Relaxed structures: Cu2MnBr6

Biaxial strain was applied to a sheet of Cu2MnBr6 in its plane. Positive strain is tensile. Only the atoms relaxed in the strained cells.

A sheet of Cu2MnBr6, +0.75% biaxial strain in its plane, spin-polarized, relaxed in PBE (VASP):
9
Lattice="6.7661 0 0 -3.383 5.8596 0 0 0 15.9451" pbc="T T F"
Br 1.052 2.17 6.485
Br -2.03 3.864 6.485
Br 0.978 5.686 6.485
Cu 3.383 1.953 6.756
Mn 0 3.906 7.973
Cu 0 0 9.189
Br -0.978 2.127 9.46
Br 2.03 3.949 9.46
Br -1.052 5.643 9.46

A sheet of Cu2MnBr6, +1.5% biaxial strain in its plane, spin-polarized, relaxed in PBE (VASP):
9
Lattice="6.8164 0 0 -3.4082 5.9032 0 0 0 15.9451" pbc="T T F"
Br 1.078 2.209 6.488
Br -2.034 3.865 6.488
Br 0.956 5.732 6.488
Cu 3.408 1.968 6.764
Mn 0 3.935 7.973
Cu 0 0 9.181
Br -0.956 2.139 9.458
Br 2.034 4.006 9.458
Br -1.078 5.662 9.458

A sheet of Cu2MnBr6, +3% biaxial strain in its plane, spin-polarized, relaxed in PBE (VASP):
9
Lattice="6.9172 0 0 -3.4586 5.9904 0 0 0 15.9451" pbc="T T F"
Br 1.133 2.292 6.492
Br -2.04 3.863 6.492
Br 0.907 5.825 6.492
Cu 3.459 1.997 6.778
Mn 0 3.994 7.973
Cu 0 0 9.167
Br -0.907 2.162 9.453
Br 2.04 4.124 9.453
Br -1.133 5.695 9.453
